CuCd2GaTe4 (I-4)

CuCd2GaTe4 was modelled from CuHg2GaS4 (I-4) by replacing Hg by Cd, then replacing S by Te.

Method
We optimised the atoms and lattice with plane-wave HSE06 in our DFT code, keeping the symmetry. We then ran SCAN (VASP) on the result. For comparison we relaxed it with r2SCAN (our DFT code) and the machine-learned potential PET-MAD-S 1.6.

Computing times, on virtual CPUs of a shared AMD EPYC server
Method | k-points | One run
HSE06 (our DFT code) | 4×4×4 | 2.5 min on 2 CPUs
r2SCAN (our DFT code) | 7×7×7 | 3.6 min on 1 CPU
SCAN (VASP) | 7×7×7 | not given
OFR2 (VASP) | 7×7×7 | not given
HSE12s (our DFT code) | 3×3×3 | 68 s on 2 CPUs
PET-MAD-S 1.6 | n/a | under 1 s on 1 CPU
One run is the wall time to compute the 8-atom cell from scratch, at fixed geometry with those k-points, plus any analysis of its bands, orbitals and charges, which differs between methods. Semilocal runs correct the energies, forces and stresses of HSE06 (our DFT code) and HSE12s (our DFT code) for a coarse k-mesh, and a single run's time leaves them out.

Spin-orbit coupling is left out of the properties listed below, though the crystal holds Te.

Structure
Tetragonal, I-4 (No. 82), with a = 6.327 Å, c = 12.498 Å
Te 8g (0.221, 0.249, 0.1230)
Cu 2a (0, 0, 0)
Ga 2c (0, 1/2, 1/4)
Cd 2b (0, 0, 1/2), 2d (1/2, 0, 1/4)

Cd has 4 Te at 2.83 to 2.85 Å; Ga has 4 Te at 2.65 Å; Cu has 4 Te at 2.61 Å.

Properties
Property | Method and value
Band gap (eV) | HSE06 gives 1.26, r2SCAN gives 0.73, SCAN gives 0.50
Formation energy (eV/atom) | HSE06 gives −0.503, r2SCAN gives −0.444, PET-MAD-S 1.6 gives −0.460
Volume per atom (Å³) | HSE06 gives 31.27, r2SCAN gives 31.04, PET-MAD-S 1.6 gives 31.04
Bulk modulus (GPa) | PET-MAD-S 1.6 gives 44
Harmonic-mean electron mass (m_e) | r2SCAN gives 0.074
Harmonic-mean hole mass (m_e) | r2SCAN gives 0.19
Shear modulus (GPa) | PET-MAD-S 1.6 gives 18
Debye temperature from elasticity (K) | PET-MAD-S 1.6 gives 186

In HSE06 the gap is direct. LDA in the program VASP disagrees on the formation energy, giving −0.285 eV/atom. PBEsol in our DFT code disagrees on the formation energy, giving −0.298 eV/atom.

Stability
At 0 K, HSE06 finds no imaginary vibration at the zone centre.